Relaxed structures: Si6GeSn5

In Si6GeSn5, one Sn atom in 15 (site 3 of 5) was replaced by Mg, Sb or Bi. All runs used one cell of 36 atoms, in which the atoms and the lattice relaxed.

Si6GeSn5 (Cm), relaxed in HSE06:
{"group": "Cm", "cell": {"a": 11.592, "b": 4.14, "c": 13.937, "beta": 93.8}, "sites": [["Ge", "2a", 0.4743, 0.5, 0.0863], ["Si", "2a", 0.0097, 0, 0.9158], ["Si", "2a", 0.0798, 0.5, 0.1415], ["Si", "2a", 0.2529, 0, 0.5453], ["Si", "2a", 0.2532, 0.5, 0.4519], ["Si", "2a", 0.2598, 0.5, 0.0607], ["Si", "2a", 0.4237, 0, 0.855], ["Sn", "2a", 0.0478, 0, 0.596], ["Sn", "2a", 0.0772, 0.5, 0.3271], ["Sn", "2a", 0.2339, 0, 0.9478], ["Sn", "2a", 0.4286, 0, 0.6701], ["Sn", "2a", 0.459, 0.5, 0.4026]]}

Mg substituting for Sn (site 3 of 5) in Si6GeSn5 (Cm), 1 in 15, relaxed in r2SCAN:
36
Lattice="-5.8438 6.0001 0.2029 5.8438 6.0001 -0.2029 0.4758 0 -14.2112" pbc="T T T"
Si 3.504 6 -13.462
Si -2.348 3.973 -13.193
Ge 5.981 6 -13.209
Si -2.348 8.027 -13.193
Ge 0.133 3.981 -12.962
Ge 0.133 8.02 -12.962
Si 1.374 6 -12.262
Si 1.365 2.001 -12.226
Si 1.365 9.999 -12.226
Sn 1.318 6 -9.674
Sn 1.266 2.043 -9.647
Sn 1.266 9.957 -9.647
Sn 5.64 6 -8.738
Sn -0.185 4.046 -8.408
Sn -0.185 7.955 -8.408
Si 3.265 6 -7.932
Si -2.636 4.027 -7.739
Si -2.636 7.973 -7.739
Si 3.202 3.969 -6.591
Si 3.202 8.031 -6.591
Si -2.675 6 -6.403
Sn 0.824 4.376 -5.77
Sn 0.824 7.624 -5.77
Sn -5.105 6 -5.658
Sn -0.644 2.152 -4.68
Sn -0.644 9.848 -4.68
Mg -1.121 6 -4.423
Si -0.841 2.017 -2.052
Si -0.841 9.983 -2.052
Si -0.87 6 -1.942
Si 0.132 4.008 -1.137
Si 0.132 7.992 -1.137
Si -5.681 6 -1.001
Sn 2.741 3.991 -0.861
Sn 2.741 8.009 -0.861
Sn -3.083 6 -0.562

Mg substituting for Sn (site 3 of 5) in Si6GeSn5 (Cm), 1 in 15, relaxed in PBEsol:
36
Lattice="-5.824 5.961 0.1972 5.824 5.961 -0.1972 0.4609 0 -14.1916" pbc="T T T"
Si 3.48 5.961 -13.446
Si -2.35 3.944 -13.177
Ge 5.943 5.961 -13.188
Si -2.35 7.978 -13.177
Ge 0.114 3.954 -12.94
Ge 0.114 7.968 -12.94
Si 1.361 5.961 -12.257
Si 1.353 1.986 -12.218
Si 1.353 9.936 -12.218
Sn 1.317 5.961 -9.673
Sn 1.251 2.042 -9.648
Sn 1.251 9.88 -9.648
Sn 5.614 5.961 -8.716
Sn -0.184 4.028 -8.361
Sn -0.184 7.894 -8.361
Si 3.238 5.961 -7.913
Si -2.646 3.993 -7.744
Si -2.646 7.929 -7.744
Si 3.19 3.94 -6.577
Si 3.19 7.982 -6.577
Si -2.659 5.961 -6.42
Sn 0.824 4.379 -5.733
Sn -5.087 5.961 -5.657
Sn 0.824 7.543 -5.733
Sn -0.642 2.149 -4.679
Sn -0.642 9.773 -4.679
Mg -1.18 5.961 -4.397
Si -0.842 2.003 -2.061
Si -0.842 9.919 -2.061
Si -0.859 5.961 -1.931
Si 0.132 3.975 -1.131
Si 0.132 7.947 -1.131
Si -5.664 5.961 -1.008
Sn 2.734 3.963 -0.868
Sn 2.734 7.959 -0.868
Sn -3.075 5.961 -0.566

Mg substituting for Sn (site 3 of 5) in Si6GeSn5 (Cm), 1 in 15, relaxed in HSE06:
36
Lattice="-5.8287 5.9945 0.1924 5.8287 5.9945 -0.1924 0.4491 0 -14.2059" pbc="T T T"
Si 3.474 5.994 -13.457
Si -2.364 3.972 -13.196
Ge 5.946 5.994 -13.195
Si -2.364 8.017 -13.196
Ge 0.112 3.978 -12.955
Ge 0.112 8.011 -12.955
Si 1.351 5.994 -12.253
Si 1.34 1.999 -12.214
Si 1.34 9.99 -12.214
Sn 1.293 5.994 -9.666
Sn 1.246 2.037 -9.635
Sn 1.246 9.952 -9.635
Sn 5.618 5.994 -8.712
Sn -0.201 4.039 -8.415
Sn -0.201 7.95 -8.415
Si 3.242 5.994 -7.927
Si -2.646 4.02 -7.742
Si -2.646 7.969 -7.742
Si 3.182 3.968 -6.584
Si 3.182 8.021 -6.584
Si -2.684 5.994 -6.409
Sn 0.8 4.393 -5.792
Sn 0.8 7.596 -5.792
Sn -5.112 5.994 -5.663
Sn -0.654 2.167 -4.683
Sn -0.654 9.822 -4.683
Mg -1.171 5.994 -4.405
Si -0.839 2.018 -2.054
Si -0.839 9.971 -2.054
Si -0.859 5.994 -1.935
Si 0.141 4.001 -1.134
Si 0.141 7.988 -1.134
Si -5.662 5.994 -1.015
Sn 2.741 3.985 -0.849
Sn 2.741 8.004 -0.849
Sn -3.071 5.994 -0.563

Sb substituting for Sn (site 3 of 5) in Si6GeSn5 (Cm), 1 in 15, relaxed in r2SCAN:
36
Lattice="-5.7996 6.2911 0.2044 5.7996 6.2911 -0.2044 0.4899 0 -13.8107" pbc="T T T"
Si 3.474 6.291 -13.075
Si -2.325 4.198 -12.882
Si -2.325 8.384 -12.882
Ge 5.953 6.291 -12.792
Ge 0.154 4.203 -12.606
Ge 0.154 8.379 -12.606
Si 1.336 2.098 -11.94
Si 1.336 6.291 -11.938
Si 1.336 10.484 -11.94
Sn 1.208 2.091 -9.346
Sn 1.213 6.291 -9.349
Sn 1.208 10.491 -9.346
Sn 5.631 6.291 -8.423
Sn -0.22 4.194 -8.303
Sn -0.22 8.388 -8.303
Si 3.204 6.291 -7.672
Si -2.609 4.168 -7.453
Si -2.609 8.414 -7.453
Si 3.167 4.224 -6.375
Si 3.167 8.358 -6.375
Si -2.656 6.291 -6.203
Sn 0.737 4.126 -5.637
Sn 0.737 8.456 -5.637
Sn -5.034 6.291 -5.328
Sn -0.677 2.088 -4.467
Sb -0.63 6.291 -4.537
Sn -0.677 10.494 -4.467
Si -0.785 2.094 -1.9
Si -0.773 6.291 -1.906
Si -0.785 10.488 -1.9
Si 0.169 4.188 -1.183
Si 0.169 8.394 -1.183
Si -5.646 6.291 -0.958
Sn 2.748 4.196 -0.803
Sn 2.748 8.387 -0.803
Sn -3.064 6.291 -0.617

Sb substituting for Sn (site 3 of 5) in Si6GeSn5 (Cm), 1 in 15, relaxed in PBEsol:
36
Lattice="-5.774 6.2786 0.2064 5.774 6.2786 -0.2064 0.4947 0 -13.7455" pbc="T T T"
Si 3.467 6.279 -13.015
Si -2.308 4.191 -12.822
Si -2.308 8.366 -12.822
Ge 5.93 6.279 -12.722
Ge 0.157 4.196 -12.537
Ge 0.157 8.361 -12.537
Si 1.334 2.095 -11.897
Si 1.335 6.279 -11.892
Si 1.334 10.462 -11.897
Sn 1.204 2.086 -9.31
Sn 1.212 6.279 -9.312
Sn 1.204 10.471 -9.31
Sn 5.612 6.279 -8.38
Sn -0.225 4.186 -8.275
Sn -0.225 8.371 -8.275
Si 3.187 6.279 -7.633
Si -2.605 4.157 -7.409
Si -2.605 8.4 -7.409
Si 3.165 4.217 -6.351
Si 3.165 8.34 -6.351
Si -2.633 6.279 -6.18
Sn 0.736 4.113 -5.62
Sn 0.736 8.444 -5.62
Sn -5.002 6.279 -5.29
Sb -0.617 6.279 -4.517
Sn -0.671 2.084 -4.437
Sn -0.671 10.473 -4.437
Si -0.773 2.091 -1.878
Si -0.762 6.279 -1.894
Si -0.773 10.467 -1.878
Si 0.169 4.181 -1.176
Si 0.169 8.376 -1.176
Si -5.621 6.279 -0.945
Sn 2.739 4.187 -0.799
Sn 2.739 8.37 -0.799
Sn -3.046 6.279 -0.616

Sb substituting for Sn (site 3 of 5) in Si6GeSn5 (Cm), 1 in 15, relaxed in HSE06:
36
Lattice="-5.7824 6.2869 0.1971 5.7824 6.2869 -0.1971 0.4716 0 -13.7945" pbc="T T T"
Si 3.447 6.287 -13.063
Si -2.335 4.195 -12.879
Si -2.335 8.379 -12.879
Ge 5.919 6.287 -12.768
Ge 0.137 4.201 -12.592
Ge 0.137 8.373 -12.592
Si 1.316 2.097 -11.927
Si 1.315 6.287 -11.924
Si 1.316 10.476 -11.927
Sn 1.194 2.091 -9.335
Sn 1.199 6.287 -9.336
Sn 1.194 10.483 -9.335
Sn 5.61 6.287 -8.409
Sn -0.221 4.192 -8.286
Sn -0.221 8.382 -8.286
Si 3.186 6.287 -7.66
Si -2.61 4.165 -7.448
Si -2.61 8.408 -7.448
Si 3.149 4.22 -6.361
Si 3.149 8.353 -6.361
Si -2.657 6.287 -6.196
Sn 0.722 4.127 -5.628
Sn 0.722 8.447 -5.628
Sn -5.036 6.287 -5.336
Sn -0.681 2.087 -4.461
Sb -0.637 6.287 -4.532
Sn -0.681 10.487 -4.461
Si -0.784 2.092 -1.897
Si -0.772 6.287 -1.904
Si -0.784 10.481 -1.897
Si 0.171 4.185 -1.186
Si 0.171 8.388 -1.186
Si -5.628 6.287 -0.965
Sn 2.741 4.193 -0.795
Sn 2.741 8.38 -0.795
Sn -3.054 6.287 -0.617

Bi substituting for Sn (site 3 of 5) in Si6GeSn5 (Cm), 1 in 15, relaxed in r2SCAN:
36
Lattice="-5.8089 6.2912 0.2063 5.8089 6.2912 -0.2063 0.4928 0 -13.8824" pbc="T T T"
Si 3.482 6.291 -13.146
Si -2.328 4.19 -12.929
Ge 5.963 6.291 -12.866
Si -2.328 8.393 -12.929
Ge 0.158 4.196 -12.659
Ge 0.158 8.386 -12.659
Si 1.34 2.094 -11.995
Si 1.343 6.291 -12
Si 1.34 10.488 -11.995
Sn 1.203 2.091 -9.405
Sn 1.231 6.291 -9.405
Sn 1.203 10.491 -9.405
Sn 5.631 6.291 -8.486
Sn -0.215 4.201 -8.359
Sn -0.215 8.381 -8.359
Si 3.212 6.291 -7.713
Si -2.611 4.174 -7.522
Si -2.611 8.408 -7.522
Si 3.185 4.209 -6.424
Si 3.185 8.374 -6.424
Si -2.696 6.291 -6.275
Sn 0.758 4.098 -5.7
Sn 0.758 8.485 -5.7
Sn -5.065 6.291 -5.38
Sn -0.677 2.092 -4.497
Bi -0.634 6.291 -4.527
Sn -0.677 10.491 -4.497
Si -0.789 2.097 -1.917
Si -0.789 10.486 -1.917
Si -0.773 6.291 -1.811
Si 0.173 4.181 -1.163
Si 0.173 8.401 -1.163
Si -5.656 6.291 -0.961
Sn 2.756 4.193 -0.8
Sn 2.756 8.39 -0.8
Sn -3.076 6.291 -0.577

Bi substituting for Sn (site 3 of 5) in Si6GeSn5 (Cm), 1 in 15, relaxed in PBEsol:
36
Lattice="-5.782 6.2787 0.2088 5.782 6.2787 -0.2088 0.4988 0 -13.8153" pbc="T T T"
Si 3.474 6.279 -13.086
Si -2.309 4.183 -12.867
Si -2.309 8.374 -12.867
Ge 5.939 6.279 -12.796
Ge 0.16 4.189 -12.585
Ge 0.16 8.369 -12.585
Si 1.343 6.279 -11.956
Si 1.339 2.09 -11.95
Si 1.339 10.467 -11.95
Sn 1.2 2.086 -9.366
Sn 1.234 6.279 -9.369
Sn 1.2 10.471 -9.366
Sn 5.612 6.279 -8.436
Sn -0.223 4.195 -8.335
Sn -0.223 8.363 -8.335
Si 3.194 6.279 -7.671
Si -2.606 4.164 -7.475
Si -2.606 8.394 -7.475
Si 3.185 4.201 -6.399
Si 3.185 8.356 -6.399
Si -2.67 6.279 -6.245
Sn 0.756 4.081 -5.689
Sn 0.756 8.476 -5.689
Sn -5.03 6.279 -5.335
Sn -0.67 2.089 -4.464
Bi -0.613 6.279 -4.505
Sn -0.67 10.468 -4.464
Si -0.778 2.093 -1.894
Si -0.778 10.464 -1.894
Si -0.762 6.279 -1.798
Si 0.172 4.172 -1.153
Si 0.172 8.386 -1.153
Si -5.632 6.279 -0.95
Sn 2.746 4.184 -0.796
Sn 2.746 8.374 -0.796
Sn -3.06 6.279 -0.576

Bi substituting for Sn (site 3 of 5) in Si6GeSn5 (Cm), 1 in 15, relaxed in HSE06:
36
Lattice="-5.79 6.2878 0.1983 5.79 6.2878 -0.1983 0.4725 0 -13.8624" pbc="T T T"
Si 3.452 6.288 -13.131
Si -2.338 4.188 -12.924
Si -2.338 8.388 -12.924
Ge 5.926 6.288 -12.84
Ge 0.139 4.195 -12.643
Ge 0.139 8.381 -12.643
Si 1.317 2.093 -11.978
Si 1.32 6.288 -11.984
Si 1.317 10.482 -11.978
Sn 1.188 2.091 -9.388
Sn 1.214 6.288 -9.39
Sn 1.188 10.485 -9.388
Sn 5.61 6.288 -8.461
Sn -0.219 4.199 -8.34
Sn -0.219 8.377 -8.34
Si 3.191 6.288 -7.699
Si -2.613 4.171 -7.512
Si -2.613 8.405 -7.512
Si 3.164 4.208 -6.408
Si 3.164 8.368 -6.408
Si -2.694 6.288 -6.263
Sn 0.738 4.1 -5.691
Sn 0.738 8.476 -5.691
Sn -5.063 6.288 -5.381
Sn -0.682 2.091 -4.49
Bi -0.642 6.288 -4.521
Sn -0.682 10.485 -4.49
Si -0.788 2.095 -1.914
Si -0.788 10.481 -1.914
Si -0.77 6.288 -1.81
Si 0.176 4.178 -1.167
Si 0.176 8.398 -1.167
Si -5.636 6.288 -0.971
Sn 2.749 4.191 -0.791
Sn 2.749 8.385 -0.791
Sn -3.065 6.288 -0.58
